Computed properties of Nb2Fe3Ni4 (C2/m)

Nb2Fe3Ni4 was derived from V2Fe3Ni4 (C2/m) by replacing V by Nb.

We optimised the atoms and lattice with plane-wave PBEsol in VASP, keeping the symmetry. We then ran r2SCAN (VASP) on the result. For comparison we relaxed it with the machine-learned potential SevenNet-l3i5.

Computing times, on virtual CPUs of a shared Intel Xeon server
Method | k-points | One run
PBEsol (VASP) | 10×10×4 | 4 min on 8 CPUs
r2SCAN (VASP) | 10×10×4 | 11 min on 12 CPUs
SevenNet-l3i5 | n/a | under 1 s on 1 CPU
One run is the wall time to compute the 9-atom cell from scratch, at fixed geometry with those k-points, plus any analysis of its bands, orbitals and charges, which differs between methods.

The spins were started parallel, and another order may lie lower.

The crystal is monoclinic (C2/m). Its primitive cell in JSON:
{"lattice_angstrom": [[4.1351, -1.7905, 0.0058], [4.1351, 1.7905, 0.0058], [-2.6684, 0.0, 7.2524]], "species": ["Nb", "Nb", "Fe", "Fe", "Fe", "Ni", "Ni", "Ni", "Ni"], "fractional": [[0.3334, 0.3334, 0.779], [0.6666, 0.6666, 0.221], [0.0, 0.0, 0.0], [0.3431, 0.3431, 0.448], [0.6569, 0.6569, 0.552], [0.0005, 0.0005, 0.6628], [0.9995, 0.9995, 0.3372], [0.3331, 0.3331, 0.1102], [0.6669, 0.6669, 0.8898]]}

Formation energy (eV/atom): PBEsol gives −0.121, SevenNet-l3i5 gives −0.167
Spin moment per atom (μB): PBEsol gives 0.66, r2SCAN gives 0.86
Volume per atom (Å³): PBEsol gives 11.94, SevenNet-l3i5 gives 12.53
Bulk modulus (GPa): SevenNet-l3i5 gives 162

It has no band gap in PBEsol, and the states at the Fermi level are mainly Fe d and Ni d.

At 0 K, SevenNet-l3i5 finds no imaginary vibration in a supercell of 72 atoms.